Computed properties of CoBi2SnO6 (R3)

The starting structure is that of BiAlO3 (R3c), with Al replaced by equal parts of Co and Sn in one ordered arrangement.

How was it computed?
The geometry is from PBEsol (VASP, 520 eV cutoff) under symmetry constraints. Single-point runs followed with PBE (Quantum ESPRESSO). Values from the machine-learned potential SevenNet-0 follow a separate relaxation.

Computing times, on virtual CPUs of a shared server
Method | k-points | One run
PBEsol (VASP) | 7×7×7 | not given
PBE (Quantum ESPRESSO) | 7×7×7 | 7 min on 12 CPUs
r2SCAN (VASP) | 7×7×7 | not given
SevenNet-0 | n/a | under 1 s on 1 CPU
One run is the wall time to compute the 10-atom cell from scratch, at fixed geometry with those k-points, plus any analysis of its bands, orbitals and charges, which differs between methods.

PBEsol often misses the gap of magnetic compounds like this one. The spins were started parallel, and another order may lie lower.

What does the calculation predict?
Property | Method and value
Formation energy (eV/atom) | PBEsol gives −1.262
Spin moment per atom (μB) | PBEsol gives 0.30, PBE gives 0.11
Volume per atom (Å³) | PBEsol gives 13.07, SevenNet-0 gives 13.90
Bulk modulus (GPa) | SevenNet-0 gives 83

It has no band gap in PBEsol.

What is known of its stability?
At 0 K, SevenNet-0 finds no imaginary vibration in a supercell of 80 atoms.

Where are the atoms?
The crystal is trigonal (R3). Its primitive cell in POSCAR format:
CoBi2SnO6
1.0
2.8476 -1.6441 -4.6526
-2.8476 -1.6441 -4.6526
0 3.2882 -4.6526
O Co Sn Bi
6 1 1 2
Direct
0.5658 0.113 0.9475
0.0715 0.4446 0.6187
0.9475 0.5658 0.113
0.4446 0.6187 0.0715
0.6187 0.0715 0.4446
0.113 0.9475 0.5658
0.7725 0.7725 0.7725
0.2765 0.2765 0.2765
0.9973 0.9973 0.9973
0.4997 0.4997 0.4997

Co has 6 O at 2.03 to 2.15 Å; Sn has 6 O at 2.05 to 2.13 Å; Bi has 6 O at 2.33 to 2.45 Å.